Relaxed structures: Si2GeSn

Films of Si2GeSn with (010) faces were cut to different thicknesses. Hydrogen caps every broken bond. Indices refer to the conventional cell of the ordered crystal (Fmm2). The in-plane lattice was held at the bulk's, and all atoms relaxed.

Si2GeSn (Fmm2), relaxed in r2SCAN:
{"group": "Fmm2", "cell": {"a": 4.055, "b": 9.71, "c": 10.334}, "sites": [["Ge", "4a", 0, 0, 0.165], ["Si", "8c", 0, 0.1848, 0.0069], ["Sn", "4a", 0, 0, 0.8212]]}

The (010) surface of Si2GeSn (Fmm2), 4.8 Å film, hydrogen-capped, relaxed in r2SCAN:
8
Lattice="4.0552 0 0 -2.0276 5.1667 0 0 0 18.1325" pbc="T T F"
H 0.866 0.105 6.396
H 3.189 0.105 6.396
Si 2.028 0.038 7.299
Ge 2.028 1.671 9.066
Sn 0 3.28 9.066
Si 2.028 0.038 10.834
H 0.866 0.105 11.737
H 3.189 0.105 11.737

The (010) surface of Si2GeSn (Fmm2), 4.8 Å film, hydrogen-capped, relaxed in PBEsol:
8
Lattice="4.0475 0 0 -2.0238 5.1599 0 0 0 18.1325" pbc="T T F"
H 0.842 0.102 6.394
H 3.206 0.102 6.394
Si 2.024 0.039 7.301
Ge 2.024 1.673 9.066
Sn 0 3.283 9.066
Si 2.024 0.039 10.832
H 0.842 0.102 11.739
H 3.206 0.102 11.739

The (010) surface of Si2GeSn (Fmm2), 9.7 Å film, hydrogen-capped, relaxed in r2SCAN:
12
Lattice="4.0552 0 0 -2.0276 5.1667 0 0 0 22.9713" pbc="T T F"
H 0.863 0.12 6.393
H 3.192 0.12 6.393
Si 2.028 0.055 7.295
Ge 2.028 1.681 9.067
Sn 0 3.292 9.051
Si 2.028 0.039 10.854
Si 0 0.039 12.118
Ge 0 1.681 13.905
Sn 2.028 3.292 13.92
Si 0 0.055 15.676
H 1.164 0.12 16.578
H 2.891 0.12 16.578

The (010) surface of Si2GeSn (Fmm2), 9.7 Å film, hydrogen-capped, relaxed in PBEsol:
12
Lattice="4.0475 0 0 -2.0238 5.1599 0 0 0 22.9713" pbc="T T F"
H 0.838 0.114 6.401
H 3.209 0.114 6.401
Si 2.024 0.054 7.306
Ge 2.024 1.683 9.074
Sn 0 3.293 9.062
Si 2.024 0.042 10.856
Si 0 0.042 12.115
Ge 0 1.683 13.897
Sn 2.024 3.293 13.909
Si 0 0.054 15.665
H 1.185 0.114 16.57
H 2.862 0.114 16.57

The (010) surface of Si2GeSn (Fmm2), 14.5 Å film, hydrogen-capped, relaxed in r2SCAN:
16
Lattice="4.0552 0 0 -2.0276 5.1667 0 0 0 27.8101" pbc="T T F"
H 0.863 0.128 6.386
H 3.192 0.128 6.386
Si 2.028 0.062 7.288
Sn 0 3.3 9.045
Ge 2.028 1.689 9.059
Si 2.028 0.048 10.848
Si 0 0.048 12.113
Ge 0 1.682 13.905
Sn 2.028 3.295 13.905
Si 0 0.048 15.697
Si 2.028 0.048 16.962
Ge 2.028 1.689 18.751
Sn 0 3.3 18.766
Si 2.028 0.062 20.522
H 0.863 0.128 21.425
H 3.192 0.128 21.425

The (010) surface of Si2GeSn (Fmm2), 14.5 Å film, hydrogen-capped, relaxed in PBEsol:
16
Lattice="4.0475 0 0 -2.0238 5.1599 0 0 0 27.8101" pbc="T T F"
H 0.838 0.12 6.401
H 3.209 0.12 6.401
Si 2.024 0.06 7.306
Ge 2.024 1.689 9.074
Sn 0 3.3 9.064
Si 2.024 0.049 10.859
Si 0 0.05 12.12
Ge 0 1.685 13.905
Sn 2.024 3.297 13.905
Si 0 0.05 15.691
Si 2.024 0.049 16.951
Ge 2.024 1.689 18.736
Sn 0 3.3 18.747
Si 2.024 0.06 20.504
H 0.838 0.12 21.409
H 3.209 0.12 21.409

The (010) surface of Si2GeSn (Fmm2), 19.4 Å film, hydrogen-capped, relaxed in r2SCAN:
20
Lattice="4.0552 0 0 -2.0276 5.1667 0 0 0 32.6489" pbc="T T F"
H 0.863 0.132 6.378
H 3.192 0.132 6.378
Si 2.028 0.067 7.28
Sn 0 3.304 9.037
Ge 2.028 1.693 9.052
Si 2.028 0.052 10.841
Si 0 0.053 12.106
Ge 0 1.687 13.898
Sn 2.028 3.3 13.898
Si 0 0.054 15.691
Si 2.028 0.054 16.958
Ge 2.028 1.687 18.751
Sn 0 3.3 18.751
Si 2.028 0.053 20.543
Si 0 0.052 21.808
Ge 0 1.693 23.597
Sn 2.028 3.304 23.612
Si 0 0.067 25.369
H 1.164 0.132 26.271
H 2.891 0.132 26.271

The (010) surface of Si2GeSn (Fmm2), 19.4 Å film, hydrogen-capped, relaxed in PBEsol:
20
Lattice="4.0475 0 0 -2.0238 5.1599 0 0 0 32.6489" pbc="T T F"
H 0.838 0.123 6.401
H 3.209 0.123 6.401
Si 2.024 0.063 7.307
Ge 2.024 1.693 9.075
Sn 0 3.304 9.065
Si 2.024 0.053 10.86
Si 0 0.055 12.12
Ge 0 1.689 13.906
Sn 2.024 3.301 13.906
Si 0 0.056 15.694
Si 2.024 0.056 16.955
Ge 2.024 1.689 18.743
Sn 0 3.301 18.742
Si 2.024 0.055 20.529
Si 0 0.053 21.789
Ge 0 1.693 23.574
Sn 2.024 3.304 23.584
Si 0 0.063 25.342
H 1.185 0.123 26.247
H 2.862 0.123 26.247
